Relaxed structures: CaSi

A uniaxial stress strained CaSi along [010]. Positive strain is tensile. The atoms and the rest of the lattice relaxed, so that the only stress is the imposed one.

CaSi (Cmcm), -1% uniaxial strain along [010], relaxed in PBE (GPAW):
{"group": "Cmcm", "cell": {"a": 4.556, "b": 10.656, "c": 3.909}, "sites": [["Ca", "4c", 0, 0.1391, 0.75], ["Si", "4c", 0, 0.4305, 0.75]]}

CaSi (Cmcm), -2% uniaxial strain along [010], relaxed in PBE (GPAW):
{"group": "Cmcm", "cell": {"a": 4.569, "b": 10.549, "c": 3.916}, "sites": [["Ca", "4c", 0, 0.1388, 0.75], ["Si", "4c", 0, 0.4302, 0.75]]}

CaSi (Cmcm), -3% uniaxial strain along [010], relaxed in PBE (GPAW):
{"group": "Cmcm", "cell": {"a": 4.582, "b": 10.441, "c": 3.924}, "sites": [["Ca", "4c", 0, 0.1385, 0.75], ["Si", "4c", 0, 0.4299, 0.75]]}

CaSi (Cmcm), -3% uniaxial strain along [010], other dimensions held, relaxed in PBE (GPAW):
{"group": "Cmcm", "cell": {"a": 4.544, "b": 10.441, "c": 3.902}, "sites": [["Ca", "4c", 0, 0.1389, 0.75], ["Si", "4c", 0, 0.4298, 0.75]]}
